Relaxed structures: Sn2Se3Te

In Sn2Se3Te, one Sn atom in 8 (next to 5 Se and 1 Te) was replaced by Al, Ge or Sb. All runs used one cell of 24 atoms, in which the atoms and the lattice relaxed.

Sn2Se3Te (Pm), relaxed in r2SCAN+rVV10:
{"group": "Pm", "cell": {"a": 6.366, "b": 3.909, "c": 6.745, "beta": 90.12}, "sites": [["Se", "1a", 0.7482, 0, 0.3266], ["Se", "1b", 0.2407, 0.5, 0.1685], ["Se", "1b", 0.7528, 0.5, 0.8331], ["Sn", "1a", 0.0003, 0, 0.0005], ["Sn", "1b", 0.9918, 0.5, 0.4943], ["Te", "1a", 0.277, 0, 0.6612]]}

Al substituting for Sn (next to 5 Se and 1 Te) in Sn2Se3Te (Pm), 1 in 8, relaxed in r2SCAN+D3(BJ):
24
Lattice="-6.4409 0 -6.738 6.4658 0 -6.7296 6.4534 -7.5891 0.0042" pbc="T T T"
Al 0.007 0 -13.426
Se 1.519 -1.799 -12.36
Se -1.593 0 -11.365
Se 4.841 -3.777 -11.276
Sn 6.369 -5.713 -10.208
Sn -0.084 -1.876 -10.212
Te 1.83 -3.78 -9.005
Te 1.839 0 -8.999
Se 4.918 -5.687 -7.882
Se -1.535 -1.903 -7.886
Se 4.946 -1.811 -7.815
Sn 0.038 -3.837 -6.736
Sn 6.491 -3.752 -6.731
Sn 0.044 0 -6.732
Se 1.506 -5.79 -5.626
Se 1.549 -1.908 -5.554
Se 8.003 -5.681 -5.55
Se -1.629 0 -4.561
Se 4.829 -3.812 -4.542
Sn 6.362 -5.712 -3.381
Sn -0.092 -1.877 -3.385
Te 1.818 -3.809 -2.271
Te 1.761 0 -2.147
Se 4.933 -5.778 -1.081

Al substituting for Sn (next to 5 Se and 1 Te) in Sn2Se3Te (Pm), 1 in 8, relaxed in rVV10 (doubtful: it relaxed to a cell whose proportions differ from the given one's by over 8%):
24
Lattice="-5.9187 0 -6.9156 6.0508 0 -7.0115 5.9848 -7.9844 -0.0479" pbc="T T T"
Al 0.095 0 -13.849
Se 1.608 -1.867 -12.811
Se -1.528 0 -11.771
Se 4.447 -3.954 -11.703
Sn 5.982 -6.006 -10.605
Sn -0.003 -1.979 -10.557
Te 1.897 -3.953 -9.312
Te 1.884 0 -9.332
Se 4.45 -5.98 -8.199
Se -1.535 -2.004 -8.151
Se 4.534 -1.868 -8.127
Sn 0.078 -4.04 -6.957
Sn 6.063 -3.944 -7.005
Sn 0.098 0 -6.958
Se 1.542 -6.118 -5.848
Se 7.622 -5.971 -5.835
Se 1.637 -2.014 -5.787
Se 4.381 -4.03 -4.74
Se -1.567 0 -4.694
Sn 5.999 -6.005 -3.545
Sn 0.014 -1.979 -3.497
Te 1.831 -4.031 -2.349
Te 1.779 0 -2.167
Se 4.468 -6.116 -1.163

Al substituting for Sn (next to 5 Se and 1 Te) in Sn2Se3Te (Pm), 1 in 8, relaxed in r2SCAN+rVV10:
24
Lattice="-6.4422 0 -6.7452 6.4598 0 -6.7298 6.451 -7.5937 0.0077" pbc="T T T"
Al 0.001 0 -13.432
Se 1.514 -1.801 -12.366
Se -1.601 0 -11.37
Se 4.83 -3.779 -11.279
Sn 6.36 -5.716 -10.208
Sn -0.091 -1.877 -10.216
Te 1.827 -3.783 -9.012
Te 1.835 0 -9.006
Se 4.909 -5.69 -7.881
Se -1.542 -1.904 -7.889
Se 4.937 -1.813 -7.815
Sn 0.037 -3.839 -6.739
Sn 6.487 -3.755 -6.731
Sn 0.042 0 -6.736
Se 1.505 -5.792 -5.628
Se 1.549 -1.909 -5.557
Se 8 -5.684 -5.549
Se -1.634 0 -4.564
Se 4.822 -3.814 -4.542
Sn 6.356 -5.715 -3.38
Sn -0.095 -1.878 -3.387
Te 1.818 -3.811 -2.274
Te 1.763 0 -2.151
Se 4.928 -5.78 -1.078

Ge substituting for Sn (next to 5 Se and 1 Te) in Sn2Se3Te (Pm), 1 in 8, relaxed in r2SCAN+D3(BJ):
24
Lattice="-6.3434 0 -6.6987 6.3594 0 -6.6898 6.3514 -7.7574 0.0045" pbc="T T T"
Ge 0.025 0 -13.375
Se 1.508 -1.844 -12.312
Se -1.568 0 -11.31
Se 4.759 -3.864 -11.193
Sn 6.297 -5.832 -10.101
Sn -0.055 -1.926 -10.105
Te 1.783 -3.858 -8.973
Te 1.772 0 -8.969
Se 4.786 -5.813 -7.817
Se -1.565 -1.944 -7.822
Se 4.826 -1.85 -7.751
Sn 0.012 -3.895 -6.694
Sn 6.364 -3.863 -6.69
Sn 0.016 0 -6.689
Se 1.5 -5.913 -5.618
Se 1.545 -1.946 -5.55
Se 7.897 -5.811 -5.546
Se 4.751 -3.893 -4.499
Se -1.598 0 -4.507
Sn 6.305 -5.831 -3.357
Sn -0.047 -1.926 -3.361
Te 1.775 -3.899 -2.279
Te 1.734 0 -2.164
Se 4.818 -5.907 -1.057

Ge substituting for Sn (next to 5 Se and 1 Te) in Sn2Se3Te (Pm), 1 in 8, relaxed in rVV10 (doubtful: it relaxed to a cell whose proportions differ from the given one's by over 8%):
24
Lattice="-5.9418 0 -6.9339 5.9959 0 -6.9617 5.9689 -8.0422 -0.0139" pbc="T T T"
Se 1.587 -1.935 -12.754
Se 4.362 -3.996 -11.657
Se -1.616 0 -11.72
Sn 5.908 -6.047 -10.52
Sn -0.061 -1.995 -10.506
Te 1.849 -3.985 -9.305
Te 1.823 0 -9.323
Se 4.394 -6.028 -8.116
Se -1.575 -2.015 -8.102
Se 4.412 -1.953 -8.076
Sn 6.019 -3.997 -6.955
Sn 0.05 -4.045 -6.941
Ge -5.913 0 -6.908
Sn 0.069 0 -6.934
Se 1.559 -6.107 -5.807
Se 7.574 -6.018 -5.771
Se 1.606 -2.024 -5.757
Se 4.335 -4.047 -4.709
Se -1.609 0 -4.689
Sn 5.924 -6.042 -3.507
Sn -0.045 -2 -3.493
Te 1.822 -4.057 -2.357
Te 1.799 0 -2.262
Se 4.385 -6.089 -1.128

Ge substituting for Sn (next to 5 Se and 1 Te) in Sn2Se3Te (Pm), 1 in 8, relaxed in r2SCAN+rVV10:
24
Lattice="-6.339 0 -6.7008 6.3548 0 -6.6917 6.3469 -7.7666 0.0046" pbc="T T T"
Se 1.51 -1.848 -12.313
Se -1.569 0 -11.314
Se 4.753 -3.868 -11.197
Sn 6.291 -5.839 -10.103
Sn -0.056 -1.928 -10.107
Te 1.782 -3.862 -8.978
Te 1.771 0 -8.974
Se 4.777 -5.82 -7.819
Se -1.57 -1.947 -7.823
Se 4.822 -1.851 -7.753
Sn 0.012 -3.899 -6.696
Sn 6.359 -3.867 -6.691
Ge -6.325 0 -6.687
Sn 0.016 0 -6.691
Se 1.502 -5.919 -5.617
Se 1.547 -1.948 -5.551
Se 7.894 -5.819 -5.547
Se 4.745 -3.898 -4.5
Se -1.598 0 -4.508
Sn 6.301 -5.838 -3.358
Sn -0.046 -1.929 -3.362
Te 1.774 -3.905 -2.281
Te 1.735 0 -2.169
Se 4.814 -5.915 -1.057

Sb substituting for Sn (next to 5 Se and 1 Te) in Sn2Se3Te (Pm), 1 in 8, relaxed in r2SCAN+D3(BJ):
24
Lattice="-6.3369 0 -6.7469 6.3334 0 -6.7231 6.3351 -7.8452 0.0119" pbc="T T T"
Se 1.543 -1.989 -12.323
Se 4.732 -3.92 -11.257
Se -1.647 0 -11.231
Sn 6.271 -5.88 -10.123
Sn -0.064 -1.965 -10.135
Te 1.761 -3.918 -9.024
Te 1.752 0 -9.029
Se -1.574 -1.957 -7.851
Se 4.735 -2.009 -7.867
Se 4.761 -5.888 -7.839
Sn -0.001 -3.914 -6.731
Sn 6.334 -3.931 -6.72
Sb -6.33 0 -6.746
Sn 0.004 0 -6.729
Se 1.545 -5.856 -5.588
Se 7.869 -5.887 -5.593
Se 1.534 -1.959 -5.605
Se 4.734 -3.925 -4.522
Se -1.592 0 -4.522
Sn 6.286 -5.88 -3.395
Sn -0.049 -1.965 -3.407
Te 1.763 -3.927 -2.289
Te 1.805 0 -2.314
Se 4.737 -5.837 -1.132

Sb substituting for Sn (next to 5 Se and 1 Te) in Sn2Se3Te (Pm), 1 in 8, relaxed in rVV10 (doubtful: it relaxed to a cell whose proportions differ from the given one's by over 8%):
24
Lattice="-5.9929 0 -6.9774 6.014 0 -6.9758 6.0034 -8.1122 0.0008" pbc="T T T"
Se 1.604 -2.048 -12.753
Se 4.375 -4.051 -11.695
Se -1.698 0 -11.656
Sn 5.928 -6.08 -10.509
Sn -0.075 -2.032 -10.51
Te 1.793 0 -9.363
Te 1.817 -4.051 -9.346
Se 4.375 -2.073 -8.154
Se 4.407 -6.085 -8.106
Se -1.596 -2.027 -8.106
Sn 0.031 -4.054 -6.966
Sn 6.035 -4.058 -6.965
Sb -5.975 0 -6.964
Sn 0.044 0 -6.965
Se 1.594 -6.064 -5.777
Se 7.595 -6.083 -5.806
Se 1.592 -2.029 -5.807
Se 4.364 -4.062 -4.719
Se -1.61 0 -4.703
Sn 5.953 -6.08 -3.537
Sn -0.05 -2.032 -3.538
Te 1.806 -4.061 -2.369
Te 1.866 0 -2.384
Se 4.364 -6.039 -1.177

Sb substituting for Sn (next to 5 Se and 1 Te) in Sn2Se3Te (Pm), 1 in 8, relaxed in r2SCAN+rVV10:
24
Lattice="-6.3388 0 -6.7467 6.335 0 -6.7228 6.3369 -7.8476 0.0119" pbc="T T T"
Se 1.547 -1.99 -12.322
Se 4.731 -3.921 -11.257
Se -1.65 0 -11.232
Sn 6.271 -5.882 -10.123
Sn -0.066 -1.966 -10.135
Te 1.763 -3.92 -9.025
Te 1.754 0 -9.031
Se 4.734 -2.01 -7.865
Se 4.761 -5.89 -7.838
Se -1.576 -1.958 -7.85
Sn 0.001 -3.915 -6.731
Sn 6.338 -3.932 -6.719
Sb -6.331 0 -6.746
Sn 0.005 0 -6.729
Se 1.549 -5.858 -5.587
Se 7.874 -5.888 -5.591
Se 1.537 -1.959 -5.603
Se 4.733 -3.927 -4.522
Se -1.595 0 -4.522
Sn 6.287 -5.882 -3.394
Sn -0.05 -1.965 -3.406
Te 1.765 -3.928 -2.291
Te 1.807 0 -2.314
Se 4.736 -5.838 -1.13
